Relaxed structures: CoMn2NbO6

In CoMn2NbO6, every Nb atom was replaced by V or Ta. Each began in the structure of CoMn2NbO6, and the atoms and the lattice relaxed within its symmetry.

CoMn2NbO6 (P1), spin-polarized, relaxed in PBEsol:
10
Lattice="5.0599 -0.0597 -0.1485 2.37 4.3715 0.1154 -0.1318 2.8935 4.8132" pbc="T T T"
Co 2.448 4.313 0.115
Mn 4.992 2.806 0.515
O 3.233 2.826 1.384
O 0.756 1.213 1.587
O 5.861 4.267 1.625
Nb 4.924 5.723 2.498
Mn 2.369 4.287 3.006
O 1.701 2.716 3.81
O 4.055 4.356 3.854
O 6.317 5.736 3.945

CoMn2VO6 (P1), held on the lattice of CoMn2NbO6, spin-polarized, relaxed in PBEsol:
10
Lattice="5.06 -0.0596 -0.1485 2.3702 4.3712 0.116 -0.1318 2.8938 4.8137" pbc="T T T"
Mn 4.963 2.82 0.463
O 3.221 2.719 1.454
O 0.845 1.217 1.614
O 5.824 4.313 1.658
V 4.941 5.689 2.474
Mn 2.394 4.285 2.981
O 1.684 2.727 3.845
O 4.089 4.389 3.85
O 6.254 5.773 3.935
Co 2.312 7.204 4.885
